Relaxed structures: NbTi3Si4

In NbTi3Si4, every Si atom was replaced by Al or Ge. Each began in the structure of NbTi3Si4, and the atoms and the lattice relaxed within its symmetry.

NbTi3Al4 (Pmmm), held on the lattice of NbTi3Si4, relaxed in PBEsol (VASP):
{"group": "Pmmm", "cell": {"a": 3.552, "b": 4.303, "c": 7.579}, "sites": [["Al", "2q", 0, 0, 0.2531], ["Al", "2t", 0.5, 0.5, 0.2521], ["Nb", "1b", 0.5, 0, 0], ["Ti", "1d", 0.5, 0, 0.5], ["Ti", "1e", 0, 0.5, 0], ["Ti", "1g", 0, 0.5, 0.5]]}
